Computed properties of TiTaPt2Si4 (P2/m)

This crystal was modelled from TiWNi2Si4 (Pm; itself made from TiSi by substitution) by replacing W by Mo, then replacing Mo by Ta, then replacing Ni by Pt.

The geometry is from PBE (420 eV cutoff) under symmetry constraints. Values from the machine-learned potential PET-OMat-S follow a separate relaxation.

Computing times, on virtual CPUs of a shared Intel Xeon (Granite Rapids) server
Method | k-points | One run
PBE | 9×11×6 | 4 min on 1 CPU
r2SCAN | 9×11×6 | 3.3 min on 1 CPU
PET-OMat-S | n/a | under 1 s on 1 CPU
One run is the wall time to compute the 8-atom cell from scratch, at fixed geometry with those k-points, plus any analysis of its bands, orbitals and charges, which differs between methods.

A machine-learned potential finds that this structure, once disturbed, distorts and gains at least 21 meV per atom. The density of states is a broadened average over interpolated bands, and can be 20% or more from the value at the Fermi level itself.

Method | Formation energy (eV/atom) | Volume per atom (Å³) | Bulk modulus (GPa) | Density of states at E_F (states/eV per atom)
PBE | −0.524 | 15.26 | n/a | 0.42
PET-OMat-S | −0.529 | 15.25 | 159 | n/a

It has no band gap in PBE.

At 0 K, PET-OMat-S finds it unstable, with imaginary vibration in a supercell of 64 atoms (down to 46i cm⁻¹).

The crystal is monoclinic (P2/m). Its primitive cell in POSCAR format:
TiTaPt2Si4
1.0
4.8523 0 0
0 3.5011 0
-0.0032 0 7.1864
Si Ti Pt Ta
4 1 2 1
Direct
0.8892 0.5 0.4977
0.3513 0 0.4988
0.1487 0 0.0012
0.6108 0.5 0.0023
0.75 0 0.25
0.25 0.5 0.75
0.25 0.5 0.25
0.75 0 0.75